Relaxed structures: Ag5AsBr2

Hydrostatic pressure was applied to Ag5AsBr2. The atoms and the lattice relaxed at each pressure.

Ag5AsBr2 (R-3m), at 0.5 GPa, relaxed in PBEsol:
{"group": "R-3m", "cell": {"a": 4.328, "c": 32.537}, "sites": [["Ag", "3b", 0, 0, 0.5], ["Ag", "6c", 0, 0, 0.0782], ["Ag", "6c", 0, 0, 0.3091], ["As", "3a", 0, 0, 0], ["Br", "6c", 0, 0, 0.211]]}

Ag5AsBr2 (R-3m), at 1 GPa, relaxed in PBEsol:
{"group": "R-3m", "cell": {"a": 4.308, "c": 32.505}, "sites": [["Ag", "3b", 0, 0, 0.5], ["Ag", "6c", 0, 0, 0.0782], ["Ag", "6c", 0, 0, 0.3085], ["As", "3a", 0, 0, 0], ["Br", "6c", 0, 0, 0.2109]]}

Ag5AsBr2 (R-3m), at 1.5 GPa, relaxed in PBEsol:
{"group": "R-3m", "cell": {"a": 4.29, "c": 32.481}, "sites": [["Ag", "3b", 0, 0, 0.5], ["Ag", "6c", 0, 0, 0.0783], ["Ag", "6c", 0, 0, 0.3079], ["As", "3a", 0, 0, 0], ["Br", "6c", 0, 0, 0.2108]]}
